Crystal record: YSc6N7 (R-3m)

The starting structure is that of ScN (Fm-3m), with 1/7 of the Sc replaced by Y in one ordered arrangement.

PBEsol: plane-wave DFT (VASP), gave the structure
PET-OMat-S: machine-learned potential, relaxed for itself
rSCAN: meta-GGA DFT (VASP), at the PBEsol geometry

Computing times, on virtual CPUs of a shared server
Method | k-points | One run
PBEsol (VASP) | 11×11×11 | 3.9 min on 8 CPUs
rSCAN (VASP) | 11×11×11 | 11 min on 12 CPUs
PET-OMat-S | n/a | under 1 s on 1 CPU
One run is the wall time to compute the 14-atom cell from scratch, at fixed geometry with those k-points, plus any analysis of its bands, orbitals and charges, which differs between methods.

The density of states is a broadened average over interpolated bands, and can be 20% or more from the value at the Fermi level itself. The k-mesh alone can make changes of about 3% in the density of states, so its trend here is hardly resolved.

data_YSc6N7
_symmetry_space_group_name_H-M 'R-3m'
_symmetry_Int_Tables_number 166
_cell_length_a 3.203
_cell_length_b 3.203
_cell_length_c 54.921
_cell_angle_alpha 90
_cell_angle_beta 90
_cell_angle_gamma 120
loop_
_atom_site_label
_atom_site_fract_x
_atom_site_fract_y
_atom_site_fract_z
N1 0 0 0.3598
N2 0 0 0.0732
N3 0 0 0.2134
N4 0 0 0.5
Sc1 0 0 0.2835
Sc2 0 0 0.4299
Sc3 0 0 0.1433
Y1 0 0 0

Property | Method and value
Band gap (eV) | PBEsol gives 0.00, rSCAN gives 0.27
Formation energy (eV/atom) | PBEsol gives −2.037, PET-OMat-S gives −1.919
Volume per atom (Å³) | PBEsol gives 11.62, PET-OMat-S gives 11.97
Bulk modulus (GPa) | PET-OMat-S gives 187
Density of states within 0.4 eV of E_F (states/eV per atom) | PBEsol gives 0.04

It has no band gap in PBEsol, and the states at the Fermi level are mainly N p and Sc d.

At 0 K, PET-OMat-S finds no imaginary vibration in a supercell of 56 atoms.